Crystal record: VRuAgZn (F-43m)

This crystal was modelled from VRuRhZn (F-43m) by replacing Rh by Ag.

r2SCAN: meta-GGA DFT (our DFT code), gave the structure
HSE06: hybrid DFT (our DFT code), relaxed for itself
PBEsol: plane-wave DFT (our DFT code), relaxed for itself

Computing times, on virtual CPUs of a shared AMD EPYC server
Method | k-points | One run
r2SCAN (our DFT code) | 11×11×11 | 64 s on 1 CPU
r2SCAN (VASP) | 11×11×11 | not given
PBEsol (our DFT code) | 11×11×11 | 32 s on 1 CPU
r2SCAN (our DFT code, second run) | 11×11×11 | 43 s on 1 CPU
HSEsol (our DFT code) | 9×9×9 | 41 s on 8 CPUs
HSE06 (our DFT code) | 9×9×9 | 46 s on 8 CPUs
PBEsol+DMFT (w2dynamics) | 18×18×18 | not given
One run is the wall time to compute the 4-atom cell from scratch, at fixed geometry with those k-points, plus any analysis of its bands, orbitals and charges, which differs between methods. DMFT's k-points and times are for primitive cells, which can have fewer atoms, and one run covers its bands and all the iterations of its loop.

A machine-learned potential finds that this structure, once disturbed, distorts and gains at least 35 meV per atom. r2SCAN tends to overstate a metal's moments. The Fermi velocity is from interpolated bands, which at times puts it 10 to 20% too low. HSE06 tends to make a metal's bands too wide and its moments too large, so a GGA is often nearer to measurement. The density of states is a broadened average over interpolated bands, and can be 20% or more from the value at the Fermi level itself. The spins were started parallel, and another order may lie lower.

The crystal is cubic (F-43m). Its primitive cell in POSCAR format:
VRuAgZn
1.0
0 3.068 3.068
3.068 0 3.068
3.068 3.068 0
V Zn Ru Ag
1 1 1 1
Direct
0 0 0
0.5 0.5 0.5
0.75 0.75 0.75
0.25 0.25 0.25

Property | Method and value
Formation energy (eV/atom) | r2SCAN gives 0.086, HSE06 gives −0.003, PBEsol gives 0.137
Spin moment per atom (μB) | r2SCAN gives 0.43, HSE06 gives 0.49, PBEsol gives 0.24
Volume per atom (Å³) | r2SCAN gives 14.44, HSE06 gives 14.73, PBEsol gives 14.05
Density of states at E_F (states/eV per atom) | r2SCAN gives 0.68, HSE06 gives 0.19, PBEsol gives 1.00
Highest phonon at Γ (cm⁻¹) | HSE06 gives 214, PBEsol gives 213
Mean Fermi velocity (10⁵ m/s) | r2SCAN gives 3.2, PBEsol gives 2.8

It has no band gap in r2SCAN, and the states at the Fermi level are mainly V d and Ru d. It has none in HSEsol or HSE06 either. Dynamical mean-field theory (PBEsol+DMFT in w2dynamics; U = 4.7 eV and J = 0.62 eV on Ru d; U = 4.9 eV and J = 0.64 eV on V d) describes the paramagnet at 600 K. Such results depend on U and J. The paramagnet is a metal whose quasiparticles are damped, so its mass enhancement is rough. It has a mass enhancement of 1.8 and unscreened d moments of up to 1.1 μB.

At 0 K, PBEsol finds it unstable against strain, though HSE06 finds no imaginary vibration at the zone centre. In r2SCAN it is unstable against its elements.